Relaxed structures: TaMoNiAl

In TaMoNiAl, every Mo atom was replaced by Nb or W. Each began in the structure of TaMoNiAl, and the atoms and the lattice relaxed within its symmetry.

TaMoNiAl (F-43m), relaxed in LDA (GPAW):
{"group": "F-43m", "cell": {"a": 6.084}, "sites": [["Al", "4b", 0, 0, 0.5], ["Mo", "4d", 0.25, 0.25, 0.75], ["Ni", "4c", 0.25, 0.25, 0.25], ["Ta", "4a", 0, 0, 0]]}

TaMoNiAl (F-43m), relaxed in rMS-RPBEl (VASP):
{"group": "F-43m", "cell": {"a": 6.169}, "sites": [["Al", "4b", 0, 0, 0.5], ["Mo", "4d", 0.25, 0.25, 0.75], ["Ni", "4c", 0.25, 0.25, 0.25], ["Ta", "4a", 0, 0, 0]]}

TaMoNiAl (F-43m), relaxed in r2SCAN+rVV10 (VASP):
{"group": "F-43m", "cell": {"a": 6.158}, "sites": [["Al", "4b", 0, 0, 0.5], ["Mo", "4c", 0.25, 0.25, 0.25], ["Ni", "4d", 0.25, 0.25, 0.75], ["Ta", "4a", 0, 0, 0]]}

TaNbNiAl (F-43m), relaxed in PBEsol (VASP):
{"group": "F-43m", "cell": {"a": 6.236}, "sites": [["Al", "4b", 0, 0, 0.5], ["Nb", "4d", 0.25, 0.25, 0.75], ["Ni", "4c", 0.25, 0.25, 0.25], ["Ta", "4a", 0, 0, 0]]}

TaNbNiAl (F-43m), relaxed in rMS-RPBEl (VASP):
{"group": "F-43m", "cell": {"a": 6.271}, "sites": [["Al", "4b", 0, 0, 0.5], ["Nb", "4d", 0.25, 0.25, 0.75], ["Ni", "4c", 0.25, 0.25, 0.25], ["Ta", "4a", 0, 0, 0]]}

TaNbNiAl (F-43m), relaxed in r2SCAN+rVV10 (VASP):
{"group": "F-43m", "cell": {"a": 6.259}, "sites": [["Al", "4b", 0, 0, 0.5], ["Nb", "4d", 0.25, 0.25, 0.75], ["Ni", "4c", 0.25, 0.25, 0.25], ["Ta", "4a", 0, 0, 0]]}

TaWNiAl (F-43m), relaxed in PBEsol (VASP):
{"group": "F-43m", "cell": {"a": 6.17}, "sites": [["Al", "4b", 0, 0, 0.5], ["Ni", "4c", 0.25, 0.25, 0.25], ["Ta", "4a", 0, 0, 0], ["W", "4d", 0.25, 0.25, 0.75]]}

TaWNiAl (F-43m), relaxed in LDA (GPAW):
{"group": "F-43m", "cell": {"a": 6.114}, "sites": [["Al", "4b", 0, 0, 0.5], ["Ni", "4c", 0.25, 0.25, 0.25], ["Ta", "4a", 0, 0, 0], ["W", "4d", 0.25, 0.25, 0.75]]}

TaWNiAl (F-43m), relaxed in rMS-RPBEl (VASP):
{"group": "F-43m", "cell": {"a": 6.191}, "sites": [["Al", "4b", 0, 0, 0.5], ["Ni", "4d", 0.25, 0.25, 0.75], ["Ta", "4a", 0, 0, 0], ["W", "4c", 0.25, 0.25, 0.25]]}

TaWNiAl (F-43m), relaxed in r2SCAN+rVV10 (VASP):
{"group": "F-43m", "cell": {"a": 6.187}, "sites": [["Al", "4b", 0, 0, 0.5], ["Ni", "4d", 0.25, 0.25, 0.75], ["Ta", "4a", 0, 0, 0], ["W", "4c", 0.25, 0.25, 0.25]]}

TaNbNiAl (F-43m), held on the lattice of TaMoNiAl, spin-polarized, relaxed in r2SCAN (VASP):
{"group": "F-43m", "cell": {"a": 6.171}, "sites": [["Al", "4b", 0, 0, 0.5], ["Nb", "4c", 0.25, 0.25, 0.25], ["Ni", "4d", 0.25, 0.25, 0.75], ["Ta", "4a", 0, 0, 0]]}

TaNbNiAl (F-43m), held on the lattice of TaMoNiAl, spin-polarized, relaxed in PBEsol (VASP):
{"group": "F-43m", "cell": {"a": 6.139}, "sites": [["Al", "4b", 0, 0, 0.5], ["Nb", "4c", 0.25, 0.25, 0.25], ["Ni", "4d", 0.25, 0.25, 0.75], ["Ta", "4a", 0, 0, 0]]}

TaNbNiAl (F-43m), held on the lattice of TaMoNiAl, spin-polarized, relaxed in rMS-RPBEl (VASP):
{"group": "F-43m", "cell": {"a": 6.168}, "sites": [["Al", "4b", 0, 0, 0.5], ["Nb", "4d", 0.25, 0.25, 0.75], ["Ni", "4c", 0.25, 0.25, 0.25], ["Ta", "4a", 0, 0, 0]]}

TaNbNiAl (F-43m), held on the lattice of TaMoNiAl, spin-polarized, relaxed in r2SCAN+rVV10 (VASP):
{"group": "F-43m", "cell": {"a": 6.158}, "sites": [["Al", "4b", 0, 0, 0.5], ["Nb", "4d", 0.25, 0.25, 0.75], ["Ni", "4c", 0.25, 0.25, 0.25], ["Ta", "4a", 0, 0, 0]]}
